Relaxed structures: OsRu3B8

In OsRu3B8, one Ru atom in 9 (site 2 of 2) was replaced by Mn or Fe. All runs used one cell of 36 atoms, in which the atoms and the lattice relaxed.

Mn substituting for Ru (site 2 of 2) in OsRu3B8 (Amm2), 1 in 9, relaxed in LDA:
36
Lattice="4.5859 -2.8262 3.9885 -4.5858 2.8328 3.9931 -4.5845 -5.6567 -0.0047" pbc="T T T"
B -3.683 -2.837 1.446
B -0.908 -2.838 1.448
B -3.68 -5.644 1.453
B -0.896 0.011 1.454
B -1.392 -7.065 2.534
B -5.976 -4.233 2.534
B -3.191 -1.413 2.539
B -1.392 -1.412 2.54
B 1.391 -1.411 2.539
B -3.195 1.42 2.538
B -3.164 -4.24 2.587
B -1.421 -4.248 2.587
Ru -4.58 -5.652 3.394
Ru -0.003 -5.658 3.392
Os -4.579 -2.829 3.397
Os -0.008 -2.838 3.399
Ru -4.587 0.001 3.39
Ru -2.295 -7.051 4.584
Ru -6.878 -4.233 4.585
Mn -2.292 -4.226 4.625
Ru 2.295 -4.228 4.584
Ru -6.878 -1.411 4.585
Ru -2.289 -1.428 4.59
B -3.655 -5.608 5.421
B -0.923 -5.613 5.423
B -3.664 -2.861 5.431
B -0.925 -2.867 5.431
B -5.482 -2.812 5.444
B 0.894 -2.82 5.441
B -3.687 -0.004 5.439
B -0.897 0.002 5.437
B -3.177 -4.235 6.472
B -1.406 -4.241 6.472
B -3.194 -1.419 6.527
B -1.389 -1.416 6.526
Os 0.002 0.003 7.382

Fe substituting for Ru (site 2 of 2) in OsRu3B8 (Amm2), 1 in 9, relaxed in LDA:
36
Lattice="4.5922 -2.8227 3.9865 -4.5921 2.8311 3.9923 -4.5911 -5.6521 -0.0061" pbc="T T T"
B -3.693 -2.832 1.447
B -0.906 -2.835 1.446
B -0.896 0.014 1.446
B -3.689 -5.639 1.451
B -1.396 -7.062 2.53
B -5.986 -4.23 2.53
B -3.196 -1.409 2.536
B -1.394 -1.409 2.536
B 1.393 -1.412 2.537
B -3.196 1.419 2.535
B -3.165 -4.237 2.603
B -1.427 -4.247 2.602
Ru 0.007 -5.663 3.38
Os -4.592 -2.82 3.389
Os -0.006 -2.833 3.392
Ru -4.597 0 3.378
Ru 0 0.002 3.39
Ru -2.297 -7.04 4.578
Ru -6.888 -4.227 4.584
Ru 2.297 -4.221 4.583
Ru -6.888 -1.409 4.595
Ru -2.293 -1.43 4.584
Fe -2.294 -4.218 4.651
B -3.663 -5.604 5.411
B -0.919 -5.609 5.413
B -3.672 -2.855 5.422
B -0.924 -2.858 5.423
B -5.486 -2.811 5.444
B 0.893 -2.815 5.434
B -3.696 -0.005 5.431
B -0.894 0.004 5.43
B -3.179 -4.23 6.485
B -1.409 -4.235 6.487
B -3.197 -1.417 6.522
B -1.394 -1.413 6.522
Os 0.007 0.004 7.372
